HfSiO2Te2 (Cm)

HfSiO2Te2 was modelled from HfSiO2S2 (Cm; itself made from HfSiO4 by substitution) by replacing S by Te.

VASP relaxed the cell in PBEsol, with PBE PAW potentials (O, Si, Te, Hf_pv), a 520 eV cutoff, Gaussian smearing of 0.02 eV. That geometry also served for the hybrid HSE06@PBE (GPAW) and r2SCAN (VASP).

Computing times, on virtual CPUs of a shared server
Method | k-points | One run
PBEsol (VASP) | 5×5×5 | not given
r2SCAN (VASP) | 5×5×5 | not given
HSE06@PBE (GPAW) | 3×3×3 | 5.7 min on 6 CPUs
One run is the wall time to compute the 12-atom cell from scratch, at fixed geometry with those k-points, plus any analysis of its bands, orbitals and charges, which differs between methods.

An atom moved by 0.9 Å as the cell relaxed, so its bonds may not be those that it was built with. The cell's proportions changed by 52% as it relaxed. A machine-learned potential finds that this structure, once disturbed, distorts and gains at least 15 meV per atom. Spin-orbit coupling is left out of the properties listed below, though the crystal holds Te.

data_HfSiO2Te2
_symmetry_space_group_name_H-M 'Cm'
_symmetry_Int_Tables_number 8
_cell_length_a 10.756
_cell_length_b 11.444
_cell_length_c 7.484
_cell_angle_alpha 90
_cell_angle_beta 133.75
_cell_angle_gamma 90
loop_
_atom_site_label
_atom_site_fract_x
_atom_site_fract_y
_atom_site_fract_z
O1 0.0063 0.3923 0.1018
O2 0.7904 0 0.1743
O3 0.2957 0 0.1358
Si1 0.485 0 0.2325
Si2 0.9756 0 0.4608
Te1 0.1942 0 0.4309
Te2 0.4864 0.314 0.6497
Te3 0.6813 0 0.6916
Hf1 0.0505 0 0.9318
Hf2 0.5419 0 0.9393

Property | Method and value
Band gap (eV) | PBEsol gives 0.88, HSE06@PBE gives 1.67, r2SCAN gives 1.17
Formation energy (eV/atom) | PBEsol gives −1.477
Volume per atom (Å³) | PBEsol gives 27.73
Harmonic-mean electron mass (m_e) | PBEsol gives 2.359

In PBEsol the gap is indirect; the valence edge is mainly Te p; the conduction edge is mainly Hf d and Te p. The machine-learned potential SevenNet-0 has no result, as it relaxes the parent to another structure.